Crystal record: EuW4Si2 (Pnnm)

The starting structure is that of NdRe4Si2 (Pnnm), with Nd replaced by Eu, and Re replaced by W.

Method
VASP relaxed the atoms and the lattice in PBE+U, with PBE PAW potentials (Si, Eu, W_sv), a 520 eV cutoff, Gaussian smearing of 0.1 eV, U = 6 eV on Eu f and 4×2×6 k-points along the computed cell's own vectors. The spins are collinear and spin–orbit coupling is left out, so no moment has an orbital part. An atom's moment is the part within a sphere round it, so the atoms' moments needn't add up to the cell's. In a test, a search of spin orders like the one below ended with antiparallel spins for three in four known antiferromagnets, and with parallel ones for seven in eight ferromagnets.

Computing times, on virtual CPUs of a shared server
Method | k-points | Work | Runs | Total CPU time
PBE+U (VASP) | 4×2×6 | 1 cell of 28 atoms, relaxed | 6 | 87 h
A total includes any relaxation, mostly from another method's geometry, and further runs for band edges, spin states, other properties or references, whose cells and meshes can differ.

The PBE+U formation energy is against the pure elements, each relaxed by the same method, and has no fitted corrections. In a test on known compounds, such values lay typically 0.05 eV per atom from measured enthalpies, and over 0.18 in one case of ten.

Results
Net spin moment of the 28-atom cell: PBE+U gives 28.35 μB
Formation energy: PBE+U gives 0.047 eV/atom
Volume: PBE+U gives 18.84 Å³ per atom

In PBE+U the state given has parallel spins, and no gap or one of under 0.1 eV. Its spins started with sizes of 7 μB on Eu. The crystal was first relaxed from a start with parallel spins, and two other patterns of signs were then tried at that geometry. The first state is the one given. The nearest other had antiparallel spins that cancel, and lay within 1 meV per atom of Eu of it, above or below. So small a difference leaves the true order open. The relaxation kept the symmetry of the atoms and their starting spins. Any distortions of under 0.02 Å were then averaged out.

As the formation energy is positive, the crystal is unstable against its elements in this method.

Structure
The crystal is orthorhombic (Pnnm). Its 28-atom cell in POSCAR format:
EuW4Si2
1.0
7.2338 0 0
0 16.5342 0
0 0 4.4111
Si Eu W
8 4 16
Direct
0.8178 0.4656 0
0.1822 0.5344 0
0.3178 0.0344 0.5
0.6822 0.9656 0.5
0.3492 0.2743 0
0.6508 0.7257 0
0.8492 0.2257 0.5
0.1508 0.7743 0.5
0.5958 0.1144 0
0.4042 0.8856 0
0.0958 0.3856 0.5
0.9042 0.6144 0.5
0.1318 0.0569 0
0.8682 0.9431 0
0.6318 0.4431 0.5
0.3682 0.5569 0.5
0.7334 0.3102 0
0.2666 0.6898 0
0.2334 0.1898 0.5
0.7666 0.8102 0.5
0.4435 0.4255 0
0.5565 0.5745 0
0.9435 0.0745 0.5
0.0565 0.9255 0.5
0.031 0.2069 0
0.969 0.7931 0
0.531 0.2931 0.5
0.469 0.7069 0.5

Spin moments in μB, in the same order of atoms:
PBE+U: −0.02 −0.02 −0.02 −0.02 −0.01 −0.01 −0.01 −0.01 6.66 6.66 6.66 6.66 0.01 0.01 0.01 0.01 0.00 0.00 0.00 0.00 0.01 0.01 0.01 0.01 0.00 0.00 0.00 0.00